Relaxed structures: Al6PAs3Sb2

One point defect at a time was put into Al6PAs3Sb2: As vacancy (site 2 of 3); Sb vacancy (site 1 of 2). The perfect cell has 24 atoms. Its lattice was held, and the atoms relaxed.

Al6PAs3Sb2 (Pm), relaxed in r2SCAN:
{"group": "Pm", "cell": {"a": 7.115, "b": 4.109, "c": 10.062, "beta": 90.04}, "sites": [["Al", "1a", 0.3427, 0, 0.6743], ["Al", "1a", 0.651, 0, 0.3196], ["Al", "1a", 0.9867, 0, 0.9947], ["Al", "1b", 0.1832, 0.5, 0.3472], ["Al", "1b", 0.5104, 0.5, 0.9851], ["Al", "1b", 0.8251, 0.5, 0.6784], ["As", "1a", 0.0007, 0, 0.7498], ["As", "1a", 0.3393, 0, 0.4271], ["As", "1a", 0.6602, 0, 0.0724], ["P", "1b", 0.5001, 0.5, 0.7489], ["Sb", "1b", 0.1713, 0.5, 0.0857], ["Sb", "1b", 0.8293, 0.5, 0.4167]]}

Al6PAs3Sb2 (Pm), relaxed in PBEsol:
{"group": "Pm", "cell": {"a": 7.099, "b": 4.104, "c": 10.043, "beta": 90.06}, "sites": [["Al", "1a", 0.343, 0, 0.6748], ["Al", "1a", 0.6507, 0, 0.3191], ["Al", "1a", 0.987, 0, 0.9948], ["Al", "1b", 0.1833, 0.5, 0.3477], ["Al", "1b", 0.5103, 0.5, 0.9847], ["Al", "1b", 0.8249, 0.5, 0.6785], ["As", "1a", 0.001, 0, 0.7496], ["As", "1a", 0.3396, 0, 0.4276], ["As", "1a", 0.6599, 0, 0.0719], ["P", "1b", 0.4998, 0.5, 0.7485], ["Sb", "1b", 0.1717, 0.5, 0.0862], ["Sb", "1b", 0.8289, 0.5, 0.4166]]}

A neutral As vacancy (site 2 of 3) in Al6PAs3Sb2 (Pm), 24-atom cell, spin-polarized, relaxed in r2SCAN:
23
Lattice="-7.1148 4.1094 0.0022 7.1148 4.1094 -0.0022 0.0031 -4.1094 -10.0624" pbc="T T T"
Al 3.598 2.024 -9.988
Al -3.517 2.085 -9.986
Al 0.419 4.109 -9.356
As -0.008 0 -7.613
P -3.556 2.044 -7.58
P 3.559 2.066 -7.582
Al 1.163 -2.179 -7.116
Al 1.163 2.179 -7.116
Al -2.401 0 -6.781
Al 4.115 0 -6.536
Sb -5.951 2.012 -4.385
Sb 1.164 2.098 -4.387
As -2.432 0 -4.295
As -2.445 4.109 -4.134
Al -1.272 1.994 -3.421
Al 5.843 2.116 -3.423
Al -4.768 4.109 -3.251
Al 2.433 4.109 -3.274
As 2.433 4.109 -0.78
Sb -1.035 1.881 -0.745
As -4.628 4.109 -0.706
Sb -1.035 6.338 -0.745
Al 0.087 4.109 -0.006

A neutral As vacancy (site 2 of 3) in Al6PAs3Sb2 (Pm), 24-atom cell, spin-polarized, relaxed in PBEsol:
23
Lattice="-7.0986 4.1036 0.004 7.0986 4.1036 -0.004 0.0056 -4.1036 -10.043" pbc="T T T"
Al 3.602 2.017 -9.974
Al -3.496 2.087 -9.97
Al 0.444 4.104 -9.295
As -0.003 0 -7.591
P -3.548 2.037 -7.567
P 3.551 2.067 -7.571
Al 1.155 -2.198 -7.128
Al 1.155 2.198 -7.128
Al -2.396 0 -6.771
Al 4.073 0 -6.503
Sb -5.934 2.006 -4.399
Sb 1.164 2.097 -4.403
As -2.434 0 -4.287
As -2.438 4.104 -4.1
Al -1.261 1.983 -3.413
Al 5.837 2.12 -3.417
Al 2.42 4.104 -3.263
Al -4.77 4.104 -3.246
As 2.419 4.104 -0.773
Sb -1.013 1.851 -0.739
As -4.613 4.104 -0.701
Sb -1.013 6.357 -0.739
Al 0.071 4.104 -0.006

A neutral Sb vacancy (site 1 of 2) in Al6PAs3Sb2 (Pm), 24-atom cell, relaxed in r2SCAN:
23
Lattice="-7.1148 4.1094 0.0022 7.1148 4.1094 -0.0022 0.0031 -4.1094 -10.0624" pbc="T T T"
Al 3.555 2.055 -10.05
Al -3.541 2.055 -9.916
As -0.016 -0.041 -7.596
P 3.574 2.055 -7.596
As -0.016 4.151 -7.596
P -3.539 2.055 -7.526
Al 1.209 2.055 -6.891
Al 1.258 -2.055 -6.81
Al -2.426 0 -6.764
Al 4.689 0 -6.766
As -2.414 0.002 -4.24
Sb -5.898 2.055 -4.176
Sb 1.063 2.055 -4.159
As -2.414 4.107 -4.24
Al 5.81 2.055 -3.461
Al -1.425 2.055 -3.183
Al 2.458 4.065 -3.241
Al -4.657 4.153 -3.239
As -4.661 4.149 -0.754
As 2.454 4.07 -0.756
Sb -1.103 6.164 -0.827
Al 0.091 0.254 -0.015
Al 0.091 3.855 -0.015

A neutral Sb vacancy (site 1 of 2) in Al6PAs3Sb2 (Pm), 24-atom cell, relaxed in PBEsol:
23
Lattice="-7.0986 4.1036 0.004 7.0986 4.1036 -0.004 0.0056 -4.1036 -10.043" pbc="T T T"
Al 3.563 2.052 -10.03
Al -3.519 2.052 -9.894
As -0.022 -0.049 -7.597
P 3.568 2.052 -7.577
As -0.022 4.152 -7.597
P -3.527 2.052 -7.506
Al 1.199 2.052 -6.898
Al 1.258 -2.052 -6.796
Al -2.42 0.002 -6.746
Al 4.678 -0.002 -6.75
As -2.396 0.016 -4.222
Sb -5.879 2.052 -4.162
Sb 1.038 2.052 -4.158
As -2.396 4.088 -4.222
Al 5.795 2.052 -3.457
Al 2.455 4.049 -3.241
Al -4.643 4.158 -3.237
Al -1.422 2.052 -3.101
As -4.648 4.146 -0.752
As 2.451 4.061 -0.756
Sb -1.085 6.155 -0.826
Al 0.079 0.285 -0.04
Al 0.079 3.819 -0.04
